Relaxed structures: Ta10Ge5Si

One point defect at a time was put into Ta10Ge5Si: Ge vacancy (10-fold site); Ta vacancy (11-fold site). The perfect cell has 32 atoms. Its lattice was held, and the atoms relaxed.

A neutral Ge vacancy (10-fold site) in Ta10Ge5Si (F222), 32-atom cell, relaxed in r2SCAN:
{"group": "C222", "cell": {"a": 9.344, "b": 12.023, "c": 9.344}, "sites": [["Ge", "2d", 0, 0, 0.5], ["Ge", "4k", 0.25, 0.25, 0.1115], ["Ge", "4k", 0.25, 0.25, 0.381], ["Ge", "8l", 0.115, 0.2495, 0.7513], ["Si", "2a", 0, 0, 0], ["Si", "2c", 0, 0.5, 0.5], ["Ta", "4g", 0, 0.243, 0], ["Ta", "4h", 0, 0.2529, 0.5], ["Ta", "8l", 0.087, 0.0958, 0.2466], ["Ta", "8l", 0.0871, 0.4067, 0.2456], ["Ta", "8l", 0.2458, 0.407, 0.9111], ["Ta", "8l", 0.2463, 0.4034, 0.5855]]}

A neutral Ge vacancy (10-fold site) in Ta10Ge5Si (F222), 32-atom cell, relaxed in PBEsol:
{"group": "C222", "cell": {"a": 9.305, "b": 11.965, "c": 9.305}, "sites": [["Ge", "2d", 0, 0, 0.5], ["Ge", "4k", 0.25, 0.25, 0.1109], ["Ge", "4k", 0.25, 0.25, 0.3815], ["Ge", "8l", 0.1145, 0.2495, 0.7513], ["Si", "2a", 0, 0, 0], ["Si", "2c", 0, 0.5, 0.5], ["Ta", "4g", 0, 0.2439, 0], ["Ta", "4h", 0, 0.2526, 0.5], ["Ta", "8l", 0.0875, 0.0955, 0.2467], ["Ta", "8l", 0.0877, 0.407, 0.2454], ["Ta", "8l", 0.2456, 0.4074, 0.9106], ["Ta", "8l", 0.2464, 0.4037, 0.586]]}

A neutral Ta vacancy (11-fold site) in Ta10Ge5Si (F222), 32-atom cell, relaxed in r2SCAN:
31
Lattice="-3.3035 3.3035 6.0117 3.3035 -3.3035 6.0117 6.6069 6.6069 0" pbc="T T T"
Ta 1.068 2.187 1.148
Ta 5.546 4.403 1.171
Ta -0.01 0.013 3.021
Ge 5.698 2.425 3.023
Ge 7.488 4.211 3.029
Ge 4.193 5.714 3.011
Ge 2.429 0.869 3.052
Ta 3.283 3.312 3.056
Ta 2.28 -1.107 4.859
Ta 4.371 1.072 4.853
Ta 1.053 2.296 4.879
Ta 5.497 4.385 4.865
Ta 2.258 5.495 4.852
Ta 4.384 7.681 4.858
Si 3.304 9.897 5.999
Ge 0.093 0.029 6.081
Si 3.282 3.232 6.07
Ta -1.113 2.266 7.179
Ta 5.534 2.258 7.168
Ta 7.697 4.338 7.169
Ta 1.072 4.379 7.177
Ta 4.352 5.53 7.165
Ge 1.017 2.28 8.762
Ge 2.391 -0.831 8.934
Ge 4.125 0.914 8.922
Ge 5.715 4.195 9.035
Ta 3.31 3.342 9.061
Ta 6.571 6.596 9.102
Ta 2.184 1.077 10.831
Ta 4.38 5.562 10.881
Ge 3.309 3.303 12.013

A neutral Ta vacancy (11-fold site) in Ta10Ge5Si (F222), 32-atom cell, relaxed in PBEsol:
31
Lattice="-3.2896 3.2896 5.9825 3.2896 -3.2896 5.9825 6.5793 6.5793 0" pbc="T T T"
Ta 1.064 2.18 1.142
Ta 5.523 4.383 1.163
Ta -0.01 0.016 3.015
Ge 2.42 0.865 3.039
Ge 5.67 2.415 3.01
Ta 3.267 3.298 3.044
Ge 7.456 4.197 3.015
Ge 4.179 5.686 2.998
Ta 2.275 -1.103 4.834
Ta 4.355 1.061 4.829
Ta 5.477 4.366 4.847
Ta 2.25 5.471 4.83
Ta 4.367 7.646 4.835
Ta 1.042 2.29 4.854
Si 3.266 3.215 6.05
Si 3.29 9.856 5.97
Ge 0.096 0.031 6.059
Ta 5.516 2.249 7.129
Ta -1.112 2.26 7.145
Ta 7.661 4.316 7.13
Ta 1.062 4.366 7.143
Ta 4.331 5.511 7.13
Ge 1.029 2.254 8.691
Ge 2.376 -0.829 8.889
Ge 4.108 0.914 8.878
Ta 3.297 3.33 9.019
Ge 5.69 4.178 8.992
Ta 6.54 6.568 9.055
Ta 2.172 1.078 10.776
Ta 4.361 5.539 10.828
Ge 3.296 3.289 11.956
